Relaxed structures: HfZr2TiN4

Films of HfZr2TiN4 with (11-20) faces were cut to different thicknesses. Each has the bulk's composition, and bare surfaces. The in-plane lattice was held at the bulk's, and all atoms relaxed.

HfZr2TiN4 (P-6m2), relaxed in r2SCAN:
{"group": "P-6m2", "cell": {"a": 3.118, "c": 10.764}, "sites": [["Hf", "1a", 0, 0, 0], ["N", "2i", "2/3", "1/3", 0.1255], ["N", "2i", "2/3", "1/3", 0.3831], ["Ti", "1b", 0, 0, 0.5], ["Zr", "2h", "1/3", "2/3", 0.2558]]}

HfZr2TiN4 (P-6m2), relaxed in PBEsol:
{"group": "P-6m2", "cell": {"a": 3.098, "c": 10.674}, "sites": [["Hf", "1a", 0, 0, 0], ["N", "2i", "2/3", "1/3", 0.126], ["N", "2i", "2/3", "1/3", 0.3835], ["Ti", "1b", 0, 0, 0.5], ["Zr", "2h", "1/3", "2/3", 0.2561]]}

The (11-20) surface of HfZr2TiN4 (P-6m2), 4.6 Å film, relaxed in r2SCAN:
24
Lattice="10.7643 0 0 0 5.4002 0 0 0 16.0982" pbc="T T F"
Zr 2.775 0.619 6.528
Zr 7.989 0.619 6.528
Hf 0 2.985 6.574
N 1.368 4.493 6.581
N 4.109 4.493 6.631
N 6.655 4.493 6.631
N 9.396 4.493 6.581
Ti 5.382 3.039 6.737
Hf 0 0.055 8.049
Ti 5.382 0.058 8.049
N 1.343 1.796 8.049
N 4.085 1.78 8.049
N 6.68 1.78 8.049
N 9.421 1.796 8.049
Zr 2.725 3.536 8.049
Zr 8.039 3.536 8.049
Ti 5.382 3.039 9.362
Hf 0 2.985 9.524
N 1.368 4.493 9.518
N 4.109 4.493 9.467
N 6.655 4.493 9.467
N 9.396 4.493 9.518
Zr 2.775 0.619 9.57
Zr 7.989 0.619 9.57

The (11-20) surface of HfZr2TiN4 (P-6m2), 4.6 Å film, relaxed in PBEsol:
24
Lattice="10.6741 0 0 0 5.3662 0 0 0 16.0982" pbc="T T F"
Zr 2.746 0.632 6.536
Zr 7.928 0.632 6.536
Hf 0 2.944 6.578
N 1.359 4.461 6.583
N 4.079 4.473 6.635
N 6.595 4.473 6.635
N 9.315 4.461 6.583
Ti 5.337 3.009 6.742
Hf 0 0.053 8.049
Ti 5.337 0.069 8.049
N 1.336 1.779 8.049
N 4.054 1.765 8.049
N 6.62 1.765 8.049
N 9.338 1.779 8.049
Zr 2.707 3.507 8.049
Zr 7.968 3.507 8.049
Ti 5.337 3.009 9.356
Hf 0 2.944 9.52
N 1.359 4.461 9.515
N 4.079 4.473 9.463
N 6.595 4.473 9.463
N 9.315 4.461 9.515
Zr 2.746 0.632 9.562
Zr 7.928 0.632 9.562

The (11-20) surface of HfZr2TiN4 (P-6m2), 6.2 Å film, relaxed in r2SCAN:
32
Lattice="10.7643 0 0 0 5.4002 0 0 0 17.6473" pbc="T T F"
Zr 2.753 0.604 6.47
Zr 8.011 0.604 6.47
Hf 0 2.941 6.583
N 1.376 4.482 6.618
N 9.389 4.482 6.618
N 4.11 4.511 6.733
N 6.654 4.511 6.733
Ti 5.382 3.007 6.83
N 1.347 1.796 7.88
N 4.081 1.802 7.89
N 6.683 1.802 7.89
N 9.418 1.796 7.88
Hf 0 0.048 8.012
Ti 5.382 0.089 8.036
Zr 2.716 3.563 8.091
Zr 8.048 3.563 8.091
Zr 2.716 0.863 9.556
Zr 8.048 0.863 9.556
Hf 0 2.748 9.635
Ti 5.382 2.789 9.611
N 1.347 4.496 9.767
N 4.081 4.502 9.757
N 6.683 4.502 9.757
N 9.418 4.496 9.767
Ti 5.382 0.307 10.817
N 4.11 1.811 10.914
N 6.654 1.811 10.914
N 1.376 1.782 11.03
N 9.389 1.782 11.03
Hf 0 0.241 11.064
Zr 2.753 3.304 11.177
Zr 8.011 3.304 11.177

The (11-20) surface of HfZr2TiN4 (P-6m2), 6.2 Å film, relaxed in PBEsol:
32
Lattice="10.6741 0 0 0 5.3662 0 0 0 17.6473" pbc="T T F"
Zr 2.735 0.628 6.488
Zr 7.939 0.628 6.488
Hf 0 2.91 6.578
N 1.366 4.457 6.619
N 9.308 4.457 6.619
N 4.078 4.487 6.726
N 6.596 4.487 6.726
Ti 5.337 2.983 6.814
N 1.338 1.781 7.911
N 4.056 1.786 7.93
N 6.618 1.786 7.93
N 9.336 1.781 7.911
Hf 0 0.042 8.024
Ti 5.337 0.082 8.055
Zr 2.701 3.529 8.081
Zr 7.973 3.529 8.081
Zr 2.701 0.846 9.566
Zr 7.973 0.846 9.566
Hf 0 2.725 9.623
Ti 5.337 2.765 9.592
N 1.338 4.464 9.736
N 4.056 4.469 9.717
N 6.618 4.469 9.717
N 9.336 4.464 9.736
Ti 5.337 0.3 10.833
N 4.078 1.804 10.922
N 6.596 1.804 10.922
N 1.366 1.774 11.029
N 9.308 1.774 11.029
Hf 0 0.227 11.069
Zr 2.735 3.311 11.16
Zr 7.939 3.311 11.16

The (11-20) surface of HfZr2TiN4 (P-6m2), 7.7 Å film, relaxed in r2SCAN:
40
Lattice="10.7643 0 0 0 5.4002 0 0 0 19.1964" pbc="T T F"
Zr 2.771 0.619 6.477
Zr 7.993 0.619 6.477
Hf 0 2.95 6.549
N 1.383 4.483 6.575
N 9.381 4.483 6.575
N 4.119 4.508 6.707
N 6.645 4.508 6.707
Ti 5.382 2.983 6.833
N 1.346 1.794 7.91
N 9.418 1.794 7.91
Hf 0 0.024 8.004
N 4.085 1.799 7.974
N 6.679 1.799 7.974
Zr 2.718 3.577 8.041
Zr 8.047 3.577 8.041
Ti 5.382 0.021 8.083
Zr 2.733 0.881 9.598
Zr 8.031 0.881 9.598
Hf 0 2.723 9.598
Ti 5.382 2.793 9.598
N 1.335 4.504 9.598
N 4.11 4.52 9.598
N 6.654 4.52 9.598
N 9.429 4.504 9.598
Ti 5.382 0.021 11.113
Hf 0 0.024 11.192
N 4.085 1.799 11.222
N 6.679 1.799 11.222
Zr 2.718 3.577 11.155
Zr 8.047 3.577 11.155
N 1.346 1.794 11.286
N 9.418 1.794 11.286
Ti 5.382 2.983 12.363
N 4.119 4.508 12.489
N 6.645 4.508 12.489
Hf 0 2.95 12.647
N 1.383 4.483 12.622
N 9.381 4.483 12.622
Zr 2.771 0.619 12.719
Zr 7.993 0.619 12.719

The (11-20) surface of HfZr2TiN4 (P-6m2), 7.7 Å film, relaxed in PBEsol:
40
Lattice="10.6741 0 0 0 5.3662 0 0 0 19.1964" pbc="T T F"
Zr 2.753 0.637 6.495
Zr 7.921 0.637 6.495
Hf 0 2.916 6.556
N 1.374 4.457 6.583
N 9.3 4.457 6.583
N 4.092 4.49 6.714
N 6.582 4.49 6.714
Ti 5.337 2.961 6.826
N 1.34 1.779 7.936
N 9.334 1.779 7.936
Hf 0 0.023 8.014
N 4.058 1.784 8.004
N 6.616 1.784 8.004
Zr 2.703 3.547 8.048
Zr 7.971 3.547 8.048
Ti 5.337 0.034 8.103
Zr 2.711 0.875 9.598
Zr 7.963 0.875 9.598
Hf 0 2.697 9.598
Ti 5.337 2.744 9.598
N 1.328 4.473 9.598
N 4.077 4.482 9.598
N 6.597 4.482 9.598
N 9.346 4.473 9.598
Ti 5.337 0.034 11.093
Zr 2.703 3.547 11.149
Zr 7.971 3.547 11.149
Hf 0 0.023 11.183
N 4.058 1.784 11.193
N 6.616 1.784 11.193
N 1.34 1.779 11.26
N 9.334 1.779 11.26
Ti 5.337 2.961 12.37
N 4.092 4.49 12.482
N 6.582 4.49 12.482
Hf 0 2.916 12.64
N 1.374 4.457 12.613
N 9.3 4.457 12.613
Zr 2.753 0.637 12.701
Zr 7.921 0.637 12.701
